Relaxed structures: HgZnSeTe

In HgZnSeTe, one Te atom in 9 was replaced by Br or Sb. All runs used one cell of 36 atoms, in which the atoms and the lattice relaxed.

Br substituting for Te in HgZnSeTe (P3m1), 1 in 9, relaxed in PBEsol (VASP):
{"group": "R3m", "cell": {"a": 12.775, "c": 21.619}, "sites": [["Br", "3a", 0, 0, 0.497], ["Hg", "9b", 0.2137, 0.4274, 0.2323], ["Hg", "9b", 0.2157, 0.1079, 0.902], ["Hg", "9b", 0.2203, 0.4406, 0.8946], ["Se", "9b", 0.2214, 0.1107, 0.6864], ["Se", "9b", 0.2218, 0.1109, 0.3514], ["Se", "9b", 0.222, 0.111, 0.0224], ["Te", "3a", 0, 0, 0.1741], ["Te", "3a", 0, 0, 0.8376], ["Te", "18c", 0.0067, 0.3343, 0.5048], ["Zn", "3a", 0, 0, 0.0528], ["Zn", "3a", 0, 0, 0.3805], ["Zn", "3a", 0, 0, 0.7155], ["Zn", "18c", 0.0022, 0.3345, 0.0494]]}

Sb substituting for Te in HgZnSeTe (P3m1), 1 in 9, spin-polarized, relaxed in PBEsol (VASP):
{"group": "R3m", "cell": {"a": 12.756, "c": 21.606}, "sites": [["Hg", "9b", 0.2069, 0.1035, 0.5672], ["Hg", "9b", 0.2203, 0.4406, 0.5616], ["Hg", "9b", 0.2219, 0.4438, 0.8968], ["Sb", "3a", 0, 0, 0.5021], ["Se", "9b", 0.2217, 0.4435, 0.0181], ["Se", "9b", 0.2219, 0.4437, 0.3549], ["Se", "9b", 0.222, 0.4441, 0.6844], ["Te", "3a", 0, 0, 0.1712], ["Te", "3a", 0, 0, 0.8409], ["Te", "18c", 0.0053, 0.334, 0.1727], ["Zn", "3a", 0, 0, 0.0485], ["Zn", "3a", 0, 0, 0.3814], ["Zn", "3a", 0, 0, 0.7188], ["Zn", "18c", 0.0012, 0.3345, 0.7169]]}
